Mg3PdAu8 (P-4m2)

This crystal was derived from Mg3PdCu8 (P-4m2; itself made from MgCu2 by substitution) by replacing Cu by Au.

PBEsol: plane-wave DFT (VASP), gave the structure
SevenNet-l3i5: machine-learned potential, relaxed for itself

Computing times, on virtual CPUs of a shared server
Method | k-points | One run
PBEsol (VASP) | 6×6×5 | 3.9 min on 2 CPUs
SevenNet-l3i5 | n/a | under 1 s on 1 CPU
One run is the wall time to compute the 12-atom cell from scratch, at fixed geometry with those k-points, plus any analysis of its bands, orbitals and charges, which differs between methods.

A machine-learned potential finds that this structure, once disturbed, distorts and gains at least 66 meV per atom. The density of states is a broadened average over interpolated bands, and can be 20% or more from the value at the Fermi level itself.

The crystal is tetragonal (P-4m2). Its primitive cell in POSCAR format:
Mg3PdAu8
1.0
0 0 5.3129
5.3129 0 0
0 7.8948 0
Mg Au Pd
3 8 1
Direct
0 0 0.5
0 0.5 0.7997
0.5 0 0.2003
0.2506 0.5 0.3754
0 0.7509 0.1277
0.7494 0.5 0.3754
0 0.2491 0.1277
0.7509 0 0.8723
0.5 0.2506 0.6246
0.2491 0 0.8723
0.5 0.7494 0.6246
0.5 0.5 0

Formation energy (eV/atom): PBEsol gives −0.248, SevenNet-l3i5 gives −0.254
Volume per atom (Å³): PBEsol gives 18.57, SevenNet-l3i5 gives 19.62
Density of states within 0.4 eV of E_F (states/eV per atom): PBEsol gives 0.30

It has no band gap in PBEsol, and the states at the Fermi level are mainly Au d and Au p.

At 0 K, SevenNet-l3i5 finds it unstable, with imaginary vibration at the zone centre (down to 48i cm⁻¹).